Relaxed structures: TiNbMoCo

One point defect at a time was put into TiNbMoCo: Co vacancy; Nb-on-Co antisite. The perfect cell has 32 atoms. Its lattice was held, and the atoms relaxed.

A neutral Co vacancy in TiNbMoCo (F-43m), 32-atom cell, spin-polarized, relaxed in r2SCAN (doubtful):
{"group": "F-43m", "cell": {"a": 12.426}, "sites": [["Co", "4b", 0, 0, 0.5], ["Co", "24g", 0, 0.25, 0.25], ["Mo", "4c", 0.25, 0.25, 0.25], ["Mo", "4d", 0.25, 0.25, 0.75], ["Mo", "24f", 0, 0, 0.2509], ["Nb", "16e", 0.1238, 0.1238, 0.8762], ["Nb", "16e", 0.1251, 0.1251, 0.3749], ["Ti", "16e", 0.1251, 0.1251, 0.1251], ["Ti", "16e", 0.1259, 0.1259, 0.6259]]}

A neutral Co vacancy in TiNbMoCo (F-43m), 32-atom cell, spin-polarized, relaxed in PBEsol:
{"group": "F-43m", "cell": {"a": 12.283}, "sites": [["Co", "4b", 0, 0, 0.5], ["Co", "24g", 0, 0.25, 0.75], ["Mo", "4c", 0.25, 0.25, 0.25], ["Mo", "4d", 0.25, 0.25, 0.75], ["Mo", "24f", 0, 0, 0.2516], ["Nb", "16e", 0.1231, 0.1231, 0.8769], ["Nb", "16e", 0.1251, 0.1251, 0.3749], ["Ti", "16e", 0.1237, 0.1237, 0.1237], ["Ti", "16e", 0.1256, 0.1256, 0.6256]]}

A neutral Nb-on-Co antisite in TiNbMoCo (F-43m), 32-atom cell, spin-polarized, relaxed in r2SCAN (doubtful):
{"group": "F-43m", "cell": {"a": 12.426}, "sites": [["Co", "4b", 0, 0, 0.5], ["Co", "24g", 0.0003, 0.25, 0.25], ["Mo", "4c", 0.25, 0.25, 0.25], ["Mo", "4d", 0.25, 0.25, 0.75], ["Mo", "24f", 0, 0, 0.2514], ["Nb", "4a", 0, 0, 0], ["Nb", "16e", 0.1242, 0.1242, 0.3758], ["Nb", "16e", 0.1265, 0.1265, 0.8735], ["Ti", "16e", 0.1245, 0.1245, 0.6245], ["Ti", "16e", 0.1285, 0.1285, 0.1285]]}

A neutral Nb-on-Co antisite in TiNbMoCo (F-43m), 32-atom cell, spin-polarized, relaxed in PBEsol:
{"group": "F-43m", "cell": {"a": 12.283}, "sites": [["Co", "4b", 0, 0, 0.5], ["Co", "24g", 0.0004, 0.25, 0.25], ["Mo", "4c", 0.25, 0.25, 0.25], ["Mo", "4d", 0.25, 0.25, 0.75], ["Mo", "24f", 0, 0, 0.2525], ["Nb", "4a", 0, 0, 0], ["Nb", "16e", 0.1241, 0.1241, 0.3759], ["Nb", "16e", 0.1263, 0.1263, 0.8737], ["Ti", "16e", 0.1242, 0.1242, 0.6242], ["Ti", "16e", 0.1279, 0.1279, 0.1279]]}
